Crystal record: Rb2Na2STe (P4mm)

Rb2Na2STe was derived from Cs2Na2STe (P4mm) by replacing Cs by Rb.

r2SCAN: meta-GGA DFT (VASP), gave the structure
HSE06: hybrid DFT (VASP), at the r2SCAN geometry

Computing times, on virtual CPUs of a shared Intel Xeon server
Method | k-points | One run
r2SCAN (VASP) | 5×5×3 | not given
MS2 (GPAW) | 5×5×3 | 93 s on 2 CPUs
HLE17 (VASP) | 5×5×3 | not given
HSE06 (VASP) | 3×3×2 | not given
DD-RSH-CAM (VASP) | 3×3×2 | not given
One run is the wall time to compute the 6-atom cell from scratch, at fixed geometry with those k-points, plus any analysis of its bands, orbitals and charges, which differs between methods. One run of DD-RSH-CAM (VASP) leaves out the run for its permittivity.

Spin-orbit coupling is left out of the properties listed below, though the crystal holds Te. The formation energy's elemental references include the S8 molecule. For the thermal conductivity, force constants were fitted to randomly displaced supercells, with k-meshes of their own, for the phonons' Boltzmann equation with three-phonon, four-phonon and isotope scattering. The crystal is perfect, ordered and at its 0 K volume, and conduction and scattering by electrons are left out. With r2SCAN or PBEsol, half of about 90 measured crystals came within a fifth and nine in ten within a factor of 2, not counting the softest and most anharmonic, for which no value is given. Heat that tunnels between modes is added, by Wigner's formula. Where no program gave Born charges under r2SCAN, PBEsol's were used, which in eleven tests changed a value by up to 4%. Where vibrations are sensitive to thermal motion, as here, PBEsol has typically come out a sixth too low. A random alloy can conduct several times less than an ordered one, and tens of times less if its masses differ widely.

The crystal is tetragonal (P4mm). Its primitive cell in fractional coordinates:
a, b, c = 4.929, 4.929, 8.029 Å; α, β, γ = 90°, 90°, 90°
Na 0.5 0 0.6845
Na 0 0.5 0.6845
S 0.5 0.5 0.87
Te 0 0 0.4529
Rb 0 0 0.0007
Rb 0.5 0.5 0.2987

Method | Band gap (eV) | Formation energy (eV/atom) | Volume per atom (Å³) | Mean lattice thermal conductivity at 300 K (W/(m K))
r2SCAN | 2.50 | −1.227 | 32.52 | 1.025
HSE06 | 2.78 | n/a | n/a | n/a

In r2SCAN the gap is nearly direct; the valence edge is mainly Te p; the conduction edge is mainly Rb s, Te s, S s and Na s. Local-orbital PBEsol+D3(BJ) in the program SIESTA disagrees on the volume per atom, giving 29.70 Å³. The hybrid DD-RSH-CAM in the program VASP disagrees on the band gap, giving 3.55 eV.

At 0 K, PBEsol in the program VASP finds no imaginary vibration at the zone centre.